Relaxed structures: Zr5VC6

Biaxial strain was applied to Zr5VC6 in the (001) plane. Positive strain is tensile. Indices refer to the conventional cell of the ordered crystal (C2/m). On the cubic axes of the simpler crystal in which Zr and V aren't told apart, (001) is of the type {111}. The atoms and the rest of the lattice relaxed, so that the only stress is the imposed one.

Zr5VC6 (C2/m), relaxed in PBEsol (GPAW):
{"group": "C2/m", "cell": {"a": 5.612, "b": 9.725, "c": 5.613, "beta": 109.5}, "sites": [["C", "4i", 0.2416, 0.5, 0.2563], ["C", "8j", 0.2417, 0.3386, 0.7416], ["V", "2d", 0, 0.5, 0.5], ["Zr", "2a", 0, 0, 0], ["Zr", "4g", 0, 0.3333, 0], ["Zr", "4h", 0, 0.1663, 0.5]]}

Zr5VC6 (C2/m), -0.75% biaxial strain in the (001) plane, relaxed in r2SCAN (VASP):
{"group": "C2/m", "cell": {"a": 5.625, "b": 9.746, "c": 5.683, "beta": 109.3}, "sites": [["C", "4i", 0.2411, 0.5, 0.2564], ["C", "8j", 0.2413, 0.3389, 0.7413], ["V", "2d", 0, 0.5, 0.5], ["Zr", "2a", 0, 0, 0], ["Zr", "4g", 0, 0.3335, 0], ["Zr", "4h", 0, 0.1664, 0.5]]}

Zr5VC6 (C2/m), -0.75% biaxial strain in the (001) plane, relaxed in PBEsol (GPAW):
{"group": "C2/m", "cell": {"a": 5.57, "b": 9.652, "c": 5.631, "beta": 109.29}, "sites": [["C", "4i", 0.2414, 0.5, 0.2564], ["C", "8j", 0.2416, 0.3387, 0.7414], ["V", "2d", 0, 0.5, 0.5], ["Zr", "2a", 0, 0, 0], ["Zr", "4g", 0, 0.3331, 0], ["Zr", "4h", 0, 0.1663, 0.5]]}

Zr5VC6 (C2/m), -1.5% biaxial strain in the (001) plane, relaxed in r2SCAN (VASP):
{"group": "C2/m", "cell": {"a": 5.583, "b": 9.672, "c": 5.698, "beta": 109.1}, "sites": [["C", "4i", 0.241, 0.5, 0.2565], ["C", "8j", 0.2412, 0.339, 0.7412], ["V", "2d", 0, 0.5, 0.5], ["Zr", "2a", 0, 0, 0], ["Zr", "4g", 0, 0.3333, 0], ["Zr", "4h", 0, 0.1663, 0.5]]}

Zr5VC6 (C2/m), -1.5% biaxial strain in the (001) plane, relaxed in PBEsol (GPAW):
{"group": "C2/m", "cell": {"a": 5.528, "b": 9.579, "c": 5.649, "beta": 109.08}, "sites": [["C", "4i", 0.2413, 0.5, 0.2564], ["C", "8j", 0.2414, 0.3387, 0.7413], ["V", "2d", 0, 0.5, 0.5], ["Zr", "2a", 0, 0, 0], ["Zr", "4g", 0, 0.3329, 0], ["Zr", "4h", 0, 0.1662, 0.5]]}

Zr5VC6 (C2/m), -2.25% biaxial strain in the (001) plane, relaxed in r2SCAN (VASP):
{"group": "C2/m", "cell": {"a": 5.54, "b": 9.598, "c": 5.714, "beta": 108.9}, "sites": [["C", "4i", 0.2408, 0.5, 0.2566], ["C", "8j", 0.2411, 0.339, 0.7411], ["V", "2d", 0, 0.5, 0.5], ["Zr", "2a", 0, 0, 0], ["Zr", "4g", 0, 0.333, 0], ["Zr", "4h", 0, 0.1663, 0.5]]}

Zr5VC6 (C2/m), -2.25% biaxial strain in the (001) plane, relaxed in PBEsol (GPAW):
{"group": "C2/m", "cell": {"a": 5.486, "b": 9.506, "c": 5.668, "beta": 108.87}, "sites": [["C", "4i", 0.2411, 0.5, 0.2565], ["C", "8j", 0.2413, 0.3388, 0.7412], ["V", "2d", 0, 0.5, 0.5], ["Zr", "2a", 0, 0, 0], ["Zr", "4g", 0, 0.3327, 0], ["Zr", "4h", 0, 0.1662, 0.5]]}

Zr5VC6 (C2/m), -2.25% biaxial strain in the (001) plane, other dimensions held, relaxed in r2SCAN (VASP):
{"group": "C2/m", "cell": {"a": 5.54, "b": 9.598, "c": 5.654, "beta": 109.09}, "sites": [["C", "4i", 0.2406, 0.5, 0.2568], ["C", "8j", 0.241, 0.3391, 0.741], ["V", "2d", 0, 0.5, 0.5], ["Zr", "2a", 0, 0, 0], ["Zr", "4g", 0, 0.3331, 0], ["Zr", "4h", 0, 0.1663, 0.5]]}

Zr5VC6 (C2/m), -2.25% biaxial strain in the (001) plane, other dimensions held, relaxed in PBEsol (GPAW):
{"group": "C2/m", "cell": {"a": 5.486, "b": 9.506, "c": 5.599, "beta": 109.09}, "sites": [["C", "4i", 0.2409, 0.5, 0.2566], ["C", "8j", 0.2412, 0.3389, 0.7411], ["V", "2d", 0, 0.5, 0.5], ["Zr", "2a", 0, 0, 0], ["Zr", "4g", 0, 0.3327, 0], ["Zr", "4h", 0, 0.1662, 0.5]]}
